Relaxed structures: Ge3Si3C2

In Ge3Si3C2, one Si atom in 12 (site 2 of 3) was replaced by Al or Ga. All runs used one cell of 32 atoms, in which the atoms and the lattice relaxed.

Ge3Si3C2 (P3m1), relaxed in PBEsol (VASP):
{"group": "P3m1", "cell": {"a": 3.385, "c": 12.264}, "sites": [["C", "1a", 0, 0, 0.4001], ["C", "1a", 0, 0, 0.9058], ["Ge", "1a", 0, 0, 0.0712], ["Ge", "1a", 0, 0, 0.564], ["Ge", "1c", "2/3", "1/3", 0.6711], ["Si", "1b", "1/3", "2/3", 0.1665], ["Si", "1b", "1/3", "2/3", 0.3564], ["Si", "1c", "2/3", "1/3", 0.865]]}

Al substituting for Si (site 2 of 3) in Ge3Si3C2 (P3m1), 1 in 12, relaxed in PBEsol (VASP):
{"group": "P3m1", "cell": {"a": 6.826, "c": 12.211}, "sites": [["Al", "1a", 0, 0, 0.8712], ["C", "1c", "2/3", "1/3", 0.4013], ["C", "1c", "2/3", "1/3", 0.9055], ["C", "3d", 0.1672, 0.3343, 0.3995], ["C", "3d", 0.1734, 0.3468, 0.9072], ["Ge", "1a", 0, 0, 0.6684], ["Ge", "1c", "2/3", "1/3", 0.0709], ["Ge", "1c", "2/3", "1/3", 0.5666], ["Ge", "3d", 0.0038, 0.5019, 0.6691], ["Ge", "3d", 0.1652, 0.3304, 0.5631], ["Ge", "3d", 0.169, 0.3379, 0.071], ["Si", "1b", "1/3", "2/3", 0.1686], ["Si", "1b", "1/3", "2/3", 0.3574], ["Si", "3d", 0.0083, 0.5041, 0.867], ["Si", "3d", 0.3321, 0.166, 0.1638], ["Si", "3d", 0.3338, 0.1669, 0.3559]]}

Ga substituting for Si (site 2 of 3) in Ge3Si3C2 (P3m1), 1 in 12, relaxed in PBEsol (VASP):
{"group": "P3m1", "cell": {"a": 6.844, "c": 12.184}, "sites": [["C", "1c", "2/3", "1/3", 0.4016], ["C", "1c", "2/3", "1/3", 0.9056], ["C", "3d", 0.1672, 0.3345, 0.3998], ["C", "3d", 0.1744, 0.3487, 0.9076], ["Ga", "1a", 0, 0, 0.8677], ["Ge", "1a", 0, 0, 0.6668], ["Ge", "1c", "2/3", "1/3", 0.0713], ["Ge", "1c", "2/3", "1/3", 0.5671], ["Ge", "3d", 0.0033, 0.5016, 0.6686], ["Ge", "3d", 0.1657, 0.3314, 0.5638], ["Ge", "3d", 0.1689, 0.3378, 0.0714], ["Si", "1b", "1/3", "2/3", 0.1684], ["Si", "1b", "1/3", "2/3", 0.3578], ["Si", "3d", 0.0079, 0.5039, 0.8666], ["Si", "3d", 0.3321, 0.166, 0.1637], ["Si", "3d", 0.3337, 0.1668, 0.3564]]}
